Relaxed structures: TaMoCN

In TaMoCN, one N atom in 8 was replaced by O, P or Cl. All runs used one cell of 32 atoms, in which the atoms and the lattice relaxed.

O substituting for N in TaMoCN (P-6m2), 1 in 8, relaxed in PBEsol:
{"group": "P-6m2", "cell": {"a": 7.276, "c": 8.533}, "sites": [["C", "2h", "1/3", "2/3", 0.2507], ["C", "6n", 0.3284, 0.1642, 0.2478], ["Mo", "1c", "1/3", "2/3", 0], ["Mo", "1d", "1/3", "2/3", 0.5], ["Mo", "3j", 0.3704, 0.1852, 0], ["Mo", "3k", 0.3546, 0.1773, 0.5], ["N", "1b", 0, 0, 0.5], ["N", "3j", 0.0061, 0.503, 0], ["N", "3k", 0.005, 0.5025, 0.5], ["O", "1a", 0, 0, 0], ["Ta", "2g", 0, 0, 0.2617], ["Ta", "6n", 0.0002, 0.5001, 0.2498]]}

P substituting for N in TaMoCN (P-6m2), 1 in 8, relaxed in PBEsol:
{"group": "P-6m2", "cell": {"a": 7.288, "c": 8.687}, "sites": [["C", "2h", "1/3", "2/3", 0.2501], ["C", "6n", 0.3329, 0.1665, 0.251], ["Mo", "1c", "1/3", "2/3", 0], ["Mo", "1d", "1/3", "2/3", 0.5], ["Mo", "3j", 0.3673, 0.1836, 0], ["Mo", "3k", 0.356, 0.178, 0.5], ["N", "1b", 0, 0, 0.5], ["N", "3j", 0.0095, 0.5047, 0], ["N", "3k", 0.0058, 0.5029, 0.5], ["P", "1a", 0, 0, 0], ["Ta", "2g", 0, 0, 0.2744], ["Ta", "6n", 0.5002, 0.0004, 0.2501]]}

Cl substituting for N in TaMoCN (P-6m2), 1 in 8, relaxed in PBEsol:
{"group": "P-6m2", "cell": {"a": 7.356, "c": 8.673}, "sites": [["C", "2h", "1/3", "2/3", 0.2498], ["C", "6n", 0.3324, 0.1662, 0.243], ["Cl", "1a", 0, 0, 0], ["Mo", "1c", "1/3", "2/3", 0], ["Mo", "1d", "1/3", "2/3", 0.5], ["Mo", "3j", 0.4376, 0.2188, 0], ["Mo", "3k", 0.365, 0.1825, 0.5], ["N", "1b", 0, 0, 0.5], ["N", "3j", 0.0367, 0.5183, 0], ["N", "3k", 0.0063, 0.5032, 0.5], ["Ta", "2g", 0, 0, 0.2811], ["Ta", "6n", 0.0032, 0.5016, 0.2557]]}
